Relaxed structures: Ti4AuC2As

Films of Ti4AuC2As with (11-20) faces were cut to different thicknesses. Each has the bulk's composition, and bare surfaces. Indices refer to the conventional cell of the ordered crystal (P-6m2). The in-plane lattice was held at the bulk's, and all atoms relaxed.

The (11-20) surface of Ti4AuC2As (P-6m2), 4.6 Å film, relaxed in r2SCAN:
24
Lattice="12.7742 0 0 0 5.4253 0 0 0 16.0835" pbc="T T F"
As 6.387 1.248 6.118
Au 0 2.579 6.432
Ti 2.21 0.716 6.634
Ti 10.565 0.716 6.634
Ti 4.434 2.79 6.576
Ti 8.34 2.79 6.576
C 3.357 4.529 6.579
C 9.417 4.529 6.579
Ti 4.609 0.045 8.042
Ti 8.165 0.045 8.042
C 3.327 1.783 8.042
C 9.447 1.783 8.042
Ti 2.189 3.64 8.042
As 6.387 3.619 8.042
Ti 10.585 3.64 8.042
Au 0 5.327 8.042
Ti 2.21 0.716 9.45
Ti 10.565 0.716 9.45
Ti 4.434 2.79 9.507
Ti 8.34 2.79 9.507
C 3.357 4.529 9.505
C 9.417 4.529 9.505
Au 0 2.579 9.651
As 6.387 1.248 9.965

The (11-20) surface of Ti4AuC2As (P-6m2), 4.6 Å film, relaxed in PBEsol:
24
Lattice="12.8379 0 0 0 5.3409 0 0 0 16.0835" pbc="T T F"
As 6.419 1.202 6.229
Au 0 2.567 6.537
Ti 2.223 0.721 6.649
Ti 10.614 0.721 6.649
Ti 4.44 2.737 6.582
Ti 8.398 2.737 6.582
C 3.381 4.464 6.577
C 9.457 4.464 6.577
Ti 4.627 0.04 8.042
Ti 8.211 0.04 8.042
C 3.346 1.752 8.042
C 9.491 1.752 8.042
As 6.419 3.513 8.042
Ti 2.217 3.583 8.042
Ti 10.621 3.583 8.042
Au 0 5.262 8.042
Ti 2.223 0.721 9.435
Ti 10.614 0.721 9.435
Au 0 2.567 9.546
Ti 4.44 2.737 9.501
Ti 8.398 2.737 9.501
C 3.381 4.464 9.507
C 9.457 4.464 9.507
As 6.419 1.202 9.855

The (11-20) surface of Ti4AuC2As (P-6m2), 6.2 Å film, relaxed in r2SCAN:
32
Lattice="12.7742 0 0 0 5.4253 0 0 0 17.6252" pbc="T T F"
As 6.387 1.164 6.038
Ti 4.527 2.83 6.536
Ti 8.247 2.83 6.536
Ti 2.269 0.722 6.584
Ti 10.505 0.722 6.584
C 3.395 4.53 6.578
C 9.379 4.53 6.578
Au 0 2.391 7.206
Au 0 5.146 7.569
As 6.387 3.678 7.933
Ti 4.622 0.082 7.96
Ti 8.152 0.082 7.96
C 3.43 1.857 7.954
C 9.344 1.857 7.954
Ti 2.297 3.684 8.104
Ti 10.478 3.684 8.104
Ti 2.297 0.971 9.521
Ti 10.478 0.971 9.521
As 6.387 0.965 9.692
Ti 4.622 2.795 9.665
Ti 8.152 2.795 9.665
C 3.43 4.569 9.671
C 9.344 4.569 9.671
Au 0 2.433 10.056
Au 0 5.103 10.419
C 3.395 1.817 11.047
C 9.379 1.817 11.047
Ti 2.269 3.434 11.042
Ti 10.505 3.434 11.042
Ti 4.527 0.117 11.09
Ti 8.247 0.117 11.09
As 6.387 3.876 11.588

The (11-20) surface of Ti4AuC2As (P-6m2), 6.2 Å film, relaxed in PBEsol:
32
Lattice="12.8379 0 0 0 5.3409 0 0 0 17.6252" pbc="T T F"
As 6.419 1.144 6.209
Ti 4.506 2.778 6.548
Ti 8.332 2.778 6.548
Ti 2.282 0.748 6.596
Ti 10.556 0.748 6.596
C 3.393 4.466 6.587
C 9.445 4.466 6.587
Au 0 2.343 7.26
Au 0 5.05 7.545
As 6.419 3.593 7.932
Ti 4.615 0.07 7.985
Ti 8.223 0.07 7.985
C 3.428 1.829 7.98
C 9.41 1.829 7.98
Ti 2.294 3.628 8.105
Ti 10.543 3.628 8.105
Ti 2.294 0.958 9.52
Ti 10.543 0.958 9.52
Ti 4.615 2.74 9.64
Ti 8.223 2.74 9.64
C 3.428 4.5 9.645
C 9.41 4.5 9.645
As 6.419 0.922 9.693
Au 0 2.379 10.081
Au 0 5.014 10.365
C 3.393 1.795 11.038
C 9.445 1.795 11.038
Ti 2.282 3.418 11.029
Ti 10.556 3.418 11.029
Ti 4.506 0.107 11.077
Ti 8.332 0.107 11.077
As 6.419 3.814 11.417

The (11-20) surface of Ti4AuC2As (P-6m2), 7.7 Å film, relaxed in r2SCAN:
40
Lattice="12.7742 0 0 0 5.4253 0 0 0 19.167" pbc="T T F"
As 6.387 1.37 6.062
Au 0 2.735 6.402
Ti 4.315 2.807 6.469
Ti 8.459 2.807 6.469
C 3.244 4.536 6.588
C 9.53 4.536 6.588
Ti 2.061 0.738 6.682
Ti 10.713 0.738 6.682
As 6.387 3.569 7.793
Ti 4.556 0.011 7.925
Ti 8.219 0.011 7.925
C 3.341 1.789 7.962
C 9.433 1.789 7.962
Ti 2.182 3.611 8.1
Ti 10.592 3.611 8.1
Au 0 5.302 8.151
Ti 2.293 0.873 9.583
As 6.387 0.862 9.583
Ti 10.482 0.873 9.583
Au 0 2.533 9.583
Ti 4.535 2.689 9.583
Ti 8.239 2.689 9.583
C 3.434 4.514 9.583
C 9.34 4.514 9.583
Au 0 5.302 11.016
Ti 2.182 3.611 11.067
Ti 10.592 3.611 11.067
Ti 4.556 0.011 11.242
Ti 8.219 0.011 11.242
C 3.341 1.789 11.205
C 9.433 1.789 11.205
As 6.387 3.569 11.374
Ti 2.061 0.738 12.485
Ti 10.713 0.738 12.485
C 3.244 4.536 12.579
C 9.53 4.536 12.579
Ti 4.315 2.807 12.698
Ti 8.459 2.807 12.698
Au 0 2.735 12.764
As 6.387 1.37 13.105

The (11-20) surface of Ti4AuC2As (P-6m2), 7.7 Å film, relaxed in PBEsol:
40
Lattice="12.8379 0 0 0 5.3409 0 0 0 19.167" pbc="T T F"
As 6.419 1.326 6.178
Au 0 2.735 6.525
Ti 4.332 2.755 6.505
Ti 8.506 2.755 6.505
C 3.265 4.468 6.597
C 9.572 4.468 6.597
Ti 2.072 0.737 6.714
Ti 10.766 0.737 6.714
As 6.419 3.491 7.825
Ti 4.562 0.011 7.946
Ti 8.276 0.011 7.946
C 3.349 1.761 7.988
C 9.489 1.761 7.988
Ti 2.202 3.554 8.106
Ti 10.636 3.554 8.106
Au 0 5.231 8.164
As 6.419 0.819 9.583
Ti 2.299 0.856 9.583
Ti 10.538 0.856 9.583
Au 0 2.504 9.583
Ti 4.54 2.645 9.583
Ti 8.297 2.645 9.583
C 3.441 4.442 9.583
C 9.397 4.442 9.583
Au 0 5.231 11.003
Ti 2.202 3.554 11.061
Ti 10.636 3.554 11.061
Ti 4.562 0.011 11.221
Ti 8.276 0.011 11.221
C 3.349 1.761 11.179
C 9.489 1.761 11.179
As 6.419 3.491 11.342
Ti 2.072 0.737 12.453
Ti 10.766 0.737 12.453
Au 0 2.735 12.642
C 3.265 4.468 12.57
C 9.572 4.468 12.57
Ti 4.332 2.755 12.662
Ti 8.506 2.755 12.662
As 6.419 1.326 12.989
